Relaxed structures: YSc2N3

In YSc2N3, every Y atom was replaced by Al, Ga or In. Each began in the structure of YSc2N3, and the atoms and the lattice relaxed within its symmetry.

YSc2N3 (I4/mmm), relaxed in PBE (VASP):
{"group": "I4/mmm", "cell": {"a": 3.308, "c": 13.931}, "sites": [["N", "2b", 0, 0, 0.5], ["N", "4e", 0, 0, 0.1724], ["Sc", "4e", 0, 0, 0.3289], ["Y", "2a", 0, 0, 0]]}

YSc2N3 (I4/mmm), relaxed in PW91 (SIESTA):
{"group": "I4/mmm", "cell": {"a": 3.309, "c": 13.934}, "sites": [["N", "2b", 0, 0, 0.5], ["N", "4e", 0, 0, 0.1726], ["Sc", "4e", 0, 0, 0.3288], ["Y", "2a", 0, 0, 0]]}

AlSc2N3 (I4/mmm), relaxed in PBE (VASP):
{"group": "I4/mmm", "cell": {"a": 3.129, "c": 13.075}, "sites": [["Al", "2a", 0, 0, 0], ["N", "2b", 0, 0, 0.5], ["N", "4e", 0, 0, 0.1591], ["Sc", "4e", 0, 0, 0.3375]]}

GaSc2N3 (I4/mmm), relaxed in PBE (VASP):
{"group": "I4/mmm", "cell": {"a": 3.16, "c": 13.293}, "sites": [["Ga", "2a", 0, 0, 0], ["N", "2b", 0, 0, 0.5], ["N", "4e", 0, 0, 0.1641], ["Sc", "4e", 0, 0, 0.3369]]}

InSc2N3 (I4/mmm), relaxed in PBE (VASP):
{"group": "I4/mmm", "cell": {"a": 3.236, "c": 13.834}, "sites": [["In", "2a", 0, 0, 0], ["N", "2b", 0, 0, 0.5], ["N", "4e", 0, 0, 0.1718], ["Sc", "4e", 0, 0, 0.3317]]}

InSc2N3 (I4/mmm), relaxed in PW91 (SIESTA):
{"group": "I4/mmm", "cell": {"a": 3.245, "c": 13.846}, "sites": [["In", "2a", 0, 0, 0], ["N", "2b", 0, 0, 0.5], ["N", "4e", 0, 0, 0.1724], ["Sc", "4e", 0, 0, 0.3314]]}

InSc2N3 (I4/mmm), held on the lattice of YSc2N3, relaxed in PBE (VASP):
{"group": "I4/mmm", "cell": {"a": 3.308, "c": 13.931}, "sites": [["In", "2a", 0, 0, 0], ["N", "2b", 0, 0, 0.5], ["N", "4e", 0, 0, 0.172], ["Sc", "4e", 0, 0, 0.3315]]}

InSc2N3 (I4/mmm), held on the lattice of YSc2N3, relaxed in r2SCAN (VASP):
{"group": "I4/mmm", "cell": {"a": 3.302, "c": 13.91}, "sites": [["In", "2a", 0, 0, 0], ["N", "2b", 0, 0, 0.5], ["N", "4e", 0, 0, 0.1712], ["Sc", "4e", 0, 0, 0.3319]]}
